Relaxed structures: ZnGeO3

In ZnGeO3, one Ge atom in 8 was replaced by Mn, Te or Au. All runs used one cell of 40 atoms, in which the atoms and the lattice relaxed.

Mn substituting for Ge in ZnGeO3 (R-3), 1 in 8, spin-polarized, relaxed in HSE06:
{"group": "R3", "cell": {"a": 9.921, "c": 13.892}, "sites": [["Ge", "3a", 0, 0, 0.3433], ["Ge", "9b", 0.0001, 0.5, 0.6567], ["Ge", "9b", 0.0004, 0.5002, 0.3429], ["Mn", "3a", 0, 0, 0.659], ["O", "9b", 0.007, 0.8186, 0.0754], ["O", "9b", 0.0072, 0.3187, 0.0756], ["O", "9b", 0.0136, 0.8544, 0.7423], ["O", "9b", 0.0218, 0.6739, 0.5907], ["O", "9b", 0.0221, 0.1741, 0.5913], ["O", "9b", 0.1521, 0.4781, 0.5906], ["O", "9b", 0.1593, 0.0143, 0.2576], ["O", "9b", 0.1741, 0.1521, 0.4091], ["Zn", "3a", 0, 0, 0.1321], ["Zn", "3a", 0, 0, 0.8672], ["Zn", "9b", 0.001, 0.5, 0.1326], ["Zn", "9b", 0.167, 0.3341, 0.2015]]}

Mn substituting for Ge in ZnGeO3 (R-3), 1 in 8, spin-polarized, relaxed in PBEsol:
{"group": "R3", "cell": {"a": 9.955, "c": 13.81}, "sites": [["Ge", "3a", 0, 0, 0.3439], ["Ge", "9b", 0.0002, 0.5, 0.656], ["Ge", "9b", 0.0009, 0.5006, 0.3436], ["Mn", "3a", 0, 0, 0.6584], ["O", "9b", 0.0077, 0.8193, 0.0766], ["O", "9b", 0.0077, 0.3196, 0.0768], ["O", "9b", 0.0126, 0.8544, 0.7434], ["O", "9b", 0.0215, 0.6745, 0.5893], ["O", "9b", 0.022, 0.1735, 0.5903], ["O", "9b", 0.1529, 0.478, 0.5893], ["O", "9b", 0.1587, 0.0135, 0.2564], ["O", "9b", 0.1748, 0.1528, 0.4104], ["Zn", "3a", 0, 0, 0.1318], ["Zn", "3a", 0, 0, 0.8667], ["Zn", "9b", 0.0007, 0.5001, 0.1326], ["Zn", "9b", 0.1669, 0.3347, 0.2018]]}

Mn substituting for Ge in ZnGeO3 (R-3), 1 in 8, spin-polarized, relaxed in r2SCAN:
{"group": "R3", "cell": {"a": 9.929, "c": 13.837}, "sites": [["Ge", "3a", 0, 0, 0.3437], ["Ge", "9b", 0.0001, 0.5, 0.6562], ["Ge", "9b", 0.0005, 0.5004, 0.3434], ["Mn", "3a", 0, 0, 0.6584], ["O", "9b", 0.0073, 0.3191, 0.0762], ["O", "9b", 0.0073, 0.819, 0.0761], ["O", "9b", 0.0132, 0.8538, 0.743], ["O", "9b", 0.0214, 0.674, 0.5901], ["O", "9b", 0.0222, 0.1745, 0.5904], ["O", "9b", 0.1527, 0.4785, 0.5901], ["O", "9b", 0.1591, 0.0139, 0.257], ["O", "9b", 0.1743, 0.1524, 0.4097], ["Zn", "3a", 0, 0, 0.1324], ["Zn", "3a", 0, 0, 0.8663], ["Zn", "9b", 0.0011, 0.5001, 0.1331], ["Zn", "9b", 0.1669, 0.3341, 0.2011]]}

Mn substituting for Ge in ZnGeO3 (R-3), 1 in 8, spin-polarized, relaxed in r2SCAN+rVV10:
{"group": "R3", "cell": {"a": 9.91, "c": 13.771}, "sites": [["Ge", "3a", 0, 0, 0.344], ["Ge", "9b", 0.0001, 0.4999, 0.656], ["Ge", "9b", 0.0005, 0.5004, 0.3436], ["Mn", "3a", 0, 0, 0.6582], ["O", "9b", 0.0073, 0.3191, 0.0764], ["O", "9b", 0.0074, 0.8191, 0.0764], ["O", "9b", 0.0131, 0.8537, 0.7433], ["O", "9b", 0.0215, 0.674, 0.5898], ["O", "9b", 0.0222, 0.1745, 0.5901], ["O", "9b", 0.1527, 0.4784, 0.5898], ["O", "9b", 0.1591, 0.0138, 0.2567], ["O", "9b", 0.1744, 0.1524, 0.41], ["Zn", "3a", 0, 0, 0.1326], ["Zn", "3a", 0, 0, 0.8662], ["Zn", "9b", 0.0011, 0.5001, 0.1333], ["Zn", "9b", 0.167, 0.3341, 0.2009]]}

Te substituting for Ge in ZnGeO3 (R-3), 1 in 8, relaxed in HSE06:
{"group": "R3", "cell": {"a": 10.092, "c": 13.918}, "sites": [["Ge", "3a", 0, 0, 0.3443], ["Ge", "9b", 0.1652, 0.8308, 0.9918], ["Ge", "9b", 0.1698, 0.3457, 0.6753], ["O", "9b", 0.0025, 0.1747, 0.9295], ["O", "9b", 0.0073, 0.8178, 0.0796], ["O", "9b", 0.0089, 0.3163, 0.076], ["O", "9b", 0.0183, 0.8533, 0.7396], ["O", "9b", 0.0223, 0.6738, 0.5935], ["O", "9b", 0.0283, 0.2125, 0.5836], ["O", "9b", 0.1591, 0.0191, 0.2594], ["O", "9b", 0.1727, 0.1519, 0.4103], ["Te", "3a", 0, 0, 0.6439], ["Zn", "3a", 0, 0, 0.1296], ["Zn", "3a", 0, 0, 0.8678], ["Zn", "9b", 0.0023, 0.4977, 0.1305], ["Zn", "9b", 0.0126, 0.5081, 0.8689]]}

Te substituting for Ge in ZnGeO3 (R-3), 1 in 8, relaxed in PBEsol:
{"group": "R3", "cell": {"a": 10.121, "c": 13.85}, "sites": [["Ge", "3a", 0, 0, 0.3451], ["Ge", "9b", 0.1663, 0.8319, 0.9911], ["Ge", "9b", 0.1707, 0.3451, 0.6765], ["O", "9b", 0.0003, 0.1744, 0.9278], ["O", "9b", 0.0083, 0.3173, 0.0769], ["O", "9b", 0.0092, 0.8199, 0.0807], ["O", "9b", 0.0182, 0.8515, 0.7425], ["O", "9b", 0.0218, 0.6737, 0.5925], ["O", "9b", 0.0284, 0.2099, 0.5818], ["O", "9b", 0.1583, 0.0174, 0.2582], ["O", "9b", 0.1737, 0.152, 0.4118], ["Te", "3a", 0, 0, 0.6423], ["Zn", "3a", 0, 0, 0.1304], ["Zn", "3a", 0, 0, 0.8672], ["Zn", "9b", 0.0007, 0.4982, 0.1298], ["Zn", "9b", 0.0115, 0.5082, 0.8688]]}

Te substituting for Ge in ZnGeO3 (R-3), 1 in 8, relaxed in r2SCAN:
{"group": "R3", "cell": {"a": 10.1, "c": 13.85}, "sites": [["Ge", "3a", 0, 0, 0.3451], ["Ge", "9b", 0.1655, 0.8312, 0.9913], ["Ge", "9b", 0.1701, 0.3457, 0.6761], ["O", "9b", 0.0018, 0.1742, 0.9287], ["O", "9b", 0.0078, 0.8186, 0.0804], ["O", "9b", 0.0089, 0.3166, 0.0768], ["O", "9b", 0.0184, 0.8528, 0.7405], ["O", "9b", 0.0223, 0.6739, 0.5928], ["O", "9b", 0.0278, 0.2125, 0.5831], ["O", "9b", 0.1588, 0.0184, 0.259], ["O", "9b", 0.173, 0.1523, 0.4114], ["Te", "3a", 0, 0, 0.6413], ["Zn", "3a", 0, 0, 0.1306], ["Zn", "3a", 0, 0, 0.8661], ["Zn", "9b", 0.0006, 0.4974, 0.1304], ["Zn", "9b", 0.0124, 0.5086, 0.8685]]}

Te substituting for Ge in ZnGeO3 (R-3), 1 in 8, relaxed in r2SCAN+rVV10:
{"group": "R3", "cell": {"a": 10.081, "c": 13.764}, "sites": [["Ge", "3a", 0, 0, 0.3457], ["Ge", "9b", 0.1654, 0.8312, 0.991], ["Ge", "9b", 0.1699, 0.3456, 0.6765], ["O", "9b", 0.0017, 0.174, 0.9282], ["O", "9b", 0.0078, 0.8186, 0.0807], ["O", "9b", 0.0092, 0.3166, 0.0774], ["O", "9b", 0.0183, 0.8532, 0.7405], ["O", "9b", 0.0227, 0.6743, 0.5923], ["O", "9b", 0.0271, 0.2127, 0.5835], ["O", "9b", 0.1587, 0.0186, 0.2588], ["O", "9b", 0.1732, 0.1527, 0.412], ["Te", "3a", 0, 0, 0.6395], ["Zn", "3a", 0, 0, 0.1311], ["Zn", "3a", 0, 0, 0.8646], ["Zn", "9b", 0.0125, 0.5089, 0.8683], ["Zn", "9b", 0.164, 0.3338, 0.4638]]}

Au substituting for Ge in ZnGeO3 (R-3), 1 in 8, spin-polarized, relaxed in HSE06:
40
Lattice="4.9645 -2.883 4.5899 5.0261 2.8653 -4.6684 -0.0461 5.827 4.679" pbc="T T T"
Zn 5.011 2.88 -2.835
O 5.85 1.651 -1.085
O 3.478 2.751 -1.076
O 5.637 4.282 -1.062
Ge 7.473 1.439 -0.177
Ge 4.997 5.788 -0.154
Ge 2.494 1.447 -0.141
Ge 4.977 2.903 0.114
O 6.852 0.037 0.967
O 3.994 1.609 1.04
O 8.998 1.559 1.009
O 6.597 2.683 1.033
O 4.329 4.413 1.022
O 6.495 5.927 1.034
O 1.818 0.084 1.059
O 1.613 2.697 1.051
O 4.136 7.053 1.064
Zn 5.022 0.06 1.777
Zn 7.44 4.333 1.765
Zn 2.504 4.295 1.854
Zn 2.445 1.429 2.794
Zn 7.516 1.461 2.766
Zn 4.918 5.881 2.791
O 5.678 1.149 3.419
O 8.341 3.13 3.517
O 5.995 4.349 3.498
O 5.829 -1.337 3.568
O 3.402 -0.115 3.601
O 3.211 3.146 3.551
O 0.916 4.267 3.614
O 3.11 5.768 3.642
O 8.115 5.774 3.572
Au 4.982 2.938 4.461
Ge 4.962 -0.042 4.703
Ge 7.507 4.405 4.719
Ge 2.42 4.416 4.825
O 4.283 1.475 5.645
O 6.589 3.038 5.632
O 3.966 4.3 5.852
Zn 4.893 2.943 7.441

Au substituting for Ge in ZnGeO3 (R-3), 1 in 8, spin-polarized, relaxed in PBEsol:
40
Lattice="4.9866 -2.8958 4.566 5.0414 2.8762 -4.6376 -0.0443 5.8474 4.649" pbc="T T T"
Zn 5.026 2.891 -2.816
O 5.865 1.655 -1.091
O 3.495 2.767 -1.087
O 5.662 4.29 -1.07
Ge 7.499 1.442 -0.179
Ge 5.017 5.809 -0.16
Ge 2.501 1.454 -0.148
Ge 4.996 2.913 0.126
O 6.873 0.039 0.984
O 9.028 1.557 1.028
O 4.342 4.435 1.037
O 1.821 0.09 1.07
O 4.003 1.61 1.056
O 1.624 2.71 1.061
O 6.626 2.69 1.05
O 6.516 5.943 1.05
O 4.158 7.08 1.073
Zn 5.037 0.055 1.761
Zn 2.512 4.316 1.842
Zn 7.467 4.346 1.756
Zn 2.458 1.435 2.781
Zn 7.545 1.465 2.761
Zn 4.941 5.896 2.78
O 5.705 1.144 3.384
O 5.846 -1.345 3.531
O 8.37 3.134 3.483
O 3.215 3.157 3.511
O 6.028 4.368 3.455
O 8.152 5.787 3.534
O 3.418 -0.109 3.567
O 0.928 4.287 3.571
O 3.129 5.784 3.6
Au 5.003 2.946 4.423
Ge 4.982 -0.043 4.688
Ge 7.537 4.417 4.702
Ge 2.436 4.431 4.807
O 4.294 1.484 5.638
O 6.613 3.043 5.626
O 3.99 4.318 5.841
Zn 4.918 2.946 7.381

Au substituting for Ge in ZnGeO3 (R-3), 1 in 8, spin-polarized, relaxed in r2SCAN:
40
Lattice="4.9753 -2.888 4.5757 5.0256 2.8681 -4.643 -0.0423 5.8343 4.6584" pbc="T T T"
Zn 5.01 2.883 -2.809
O 5.853 1.649 -1.08
O 3.483 2.757 -1.076
O 5.645 4.284 -1.059
Ge 7.479 1.438 -0.173
Ge 5.003 5.794 -0.154
Ge 2.495 1.449 -0.144
Ge 4.982 2.905 0.128
O 6.856 0.035 0.979
O 9.005 1.556 1.027
O 6.604 2.684 1.047
O 4.331 4.419 1.033
O 6.5 5.932 1.046
O 1.816 0.086 1.066
O 3.995 1.607 1.052
O 1.615 2.703 1.054
O 4.144 7.064 1.072
Zn 5.025 0.054 1.774
Zn 7.446 4.337 1.771
Zn 2.503 4.303 1.853
Zn 2.453 1.429 2.779
Zn 7.529 1.463 2.759
Zn 4.927 5.887 2.778
O 5.694 1.137 3.4
O 8.353 3.128 3.506
O 3.203 3.151 3.524
O 6.019 4.365 3.469
O 5.835 -1.346 3.551
O 3.41 -0.112 3.583
O 0.921 4.277 3.589
O 3.121 5.775 3.621
O 8.136 5.779 3.558
Au 4.992 2.94 4.433
Ge 4.971 -0.045 4.695
Ge 7.523 4.41 4.713
Ge 2.426 4.423 4.813
O 4.285 1.47 5.642
O 6.605 3.042 5.634
O 3.971 4.31 5.844
Zn 4.909 2.944 7.388

Au substituting for Ge in ZnGeO3 (R-3), 1 in 8, spin-polarized, relaxed in r2SCAN+rVV10:
40
Lattice="4.9696 -2.8849 4.557 5.0117 2.8633 -4.6161 -0.0396 5.822 4.6327" pbc="T T T"
Zn 4.996 2.879 -2.787
O 5.841 1.645 -1.073
O 3.477 2.751 -1.072
O 5.634 4.273 -1.055
Ge 7.465 1.434 -0.171
Ge 4.991 5.783 -0.156
Ge 2.489 1.446 -0.146
Ge 4.972 2.899 0.135
O 6.844 0.035 0.985
O 8.986 1.551 1.032
O 4.321 4.411 1.035
O 6.484 5.92 1.048
O 1.811 0.086 1.064
O 3.985 1.602 1.055
O 1.612 2.697 1.053
O 6.591 2.679 1.05
O 4.136 7.051 1.069
Zn 5.015 0.05 1.769
Zn 2.495 4.296 1.848
Zn 7.432 4.33 1.768
Zn 7.517 1.458 2.748
Zn 2.454 1.425 2.762
Zn 4.921 5.872 2.761
O 5.688 1.133 3.387
O 5.827 -1.345 3.532
O 3.199 3.142 3.506
O 8.338 3.119 3.489
O 6.011 4.356 3.453
O 8.123 5.765 3.538
O 3.409 -0.112 3.564
O 0.924 4.267 3.563
O 3.118 5.761 3.597
Au 4.986 2.932 4.411
Ge 4.965 -0.047 4.678
Ge 7.511 4.4 4.697
Ge 2.424 4.412 4.792
O 4.281 1.466 5.622
O 6.594 3.035 5.616
O 3.965 4.3 5.82
Zn 4.908 2.933 7.345
